Relaxed structures: Sb4SeTe5

One point defect at a time was put into Sb4SeTe5: Se-on-Sb antisite (next to 1 Se and 5 Te); Se-on-Te antisite (site 1 of 3); Se interstitial. The perfect cell has 30 atoms. Its lattice was held, and the atoms relaxed.

Sb4SeTe5 (P-1), relaxed in PBEsol (VASP):
{"group": "P-1", "cell": {"a": 4.228, "b": 7.314, "c": 10.206, "alpha": 83.18, "beta": 78.07, "gamma": 90.0}, "sites": [["Sb", "2i", 0.0954, 0.7057, 0.8081], ["Sb", "2i", 0.4095, 0.8122, 0.1831], ["Se", "1a", 0, 0, 0], ["Te", "1e", 0.5, 0.5, 0], ["Te", "2i", 0.1752, 0.39, 0.646], ["Te", "2i", 0.3172, 0.1053, 0.3692]]}

A neutral Se-on-Sb antisite (next to 1 Se and 5 Te) in Sb4SeTe5 (P-1), 30-atom cell, relaxed in PBEsol (VASP):
30
Lattice="-0.8487 4.2279 7.2648 9.985 -2.1116 -0.053 0.8517 8.4556 -7.2643" pbc="T T T"
Sb 8.706 6.347 -5.156
Te 4.069 8.44 -4.444
Te 0.44 6.339 -3.64
Te 0.455 10.542 -3.587
Te 6.798 2.127 -2.865
Te 6.808 6.363 -2.877
Sb 2.167 8.488 -2.186
Sb 2.087 4.166 -2.139
Sb 8.428 0.061 -1.401
Sb 8.266 4.246 -1.375
Sb 8.357 8.443 -1.376
Te 3.761 2.112 -0.785
Te 3.851 6.263 -0.784
Te 3.881 10.625 -0.816
Se 0.018 0.015 -0.006
Se 0.017 4.196 -0.019
Se 9.977 6.357 -0.046
Te 6.068 4.359 0.641
Te 6.221 8.528 0.72
Te 6.249 0.082 0.782
Sb 1.733 6.341 1.33
Sb 1.666 2.112 1.35
Sb 1.7 10.559 1.378
Sb 7.774 6.327 2.061
Se 7.571 1.957 2.253
Te 3.219 4.232 2.807
Te 3.199 8.436 2.813
Te 9.51 4.165 3.513
Te 5.926 2.115 4.378
Sb 1.338 4.235 5.108

A neutral Se-on-Te antisite (site 1 of 3) in Sb4SeTe5 (P-1), 30-atom cell, relaxed in PBEsol (VASP):
30
Lattice="-0.8487 4.2279 7.2648 9.985 -2.1116 -0.053 0.8517 8.4556 -7.2643" pbc="T T T"
Sb 8.678 6.34 -5.165
Te 4.062 8.468 -4.444
Te 0.432 6.343 -3.63
Te 0.433 10.562 -3.629
Te 6.781 2.11 -2.874
Te 6.789 6.357 -2.87
Sb 2.196 4.227 -2.149
Sb 2.178 8.447 -2.137
Sb 8.317 0.006 -1.405
Sb 8.312 4.231 -1.404
Sb 8.327 8.466 -1.405
Te 3.79 2.11 -0.788
Te 3.789 6.324 -0.764
Te 3.786 10.571 -0.8
Se 9.982 2.119 -0.054
Se 0.059 0.014 -0.015
Se 0.018 8.439 0.011
Te 6.208 0.007 0.737
Te 6.21 8.466 0.73
Te 6.202 4.237 0.752
Sb 1.68 2.153 1.373
Sb 1.672 6.286 1.387
Sb 1.691 10.574 1.351
Sb 7.822 2.122 2.097
Sb 7.823 6.347 2.094
Se 2.978 4.226 2.774
Te 3.22 8.43 2.818
Te 9.556 4.237 3.586
Te 5.935 2.125 4.398
Sb 1.333 4.233 5.059

A neutral Se interstitial in Sb4SeTe5 (P-1), 30-atom cell, relaxed in PBEsol (VASP):
31
Lattice="-0.8487 4.2279 7.2648 9.985 -2.1116 -0.053 0.8517 8.4556 -7.2643" pbc="T T T"
Sb 8.671 6.326 -5.164
Te 4.161 8.486 -4.488
Te 0.526 6.323 -3.721
Te 10.4 8.38 -3.646
Te 6.821 6.313 -2.853
Sb 2.299 8.448 -2.158
Sb 2.211 4.239 -2.134
Te 6.663 2.347 -1.989
Sb 8.653 4.404 -1.469
Sb 8.284 8.543 -1.469
Sb 8.366 0.028 -1.243
Te 3.856 10.622 -0.857
Te 3.627 2.061 -0.713
Te 3.838 6.307 -0.731
Se 0.246 8.561 -0.099
Se 0.075 4.237 0.015
Se 9.961 10.486 -0.017
Te 6.405 4.152 0.533
Te 6.233 8.502 0.663
Te 6.235 -0.02 0.831
Sb 1.87 10.565 1.331
Sb 1.555 2.038 1.358
Sb 1.714 6.348 1.397
Sb 7.989 6.401 1.826
Sb 7.899 2.134 2.124
Te 3.039 4.107 2.82
Te 3.291 8.413 2.844
Se 5.735 5.576 2.884
Te 9.536 4.301 3.592
Te 5.963 2.208 4.388
Sb 1.185 4.206 5.115
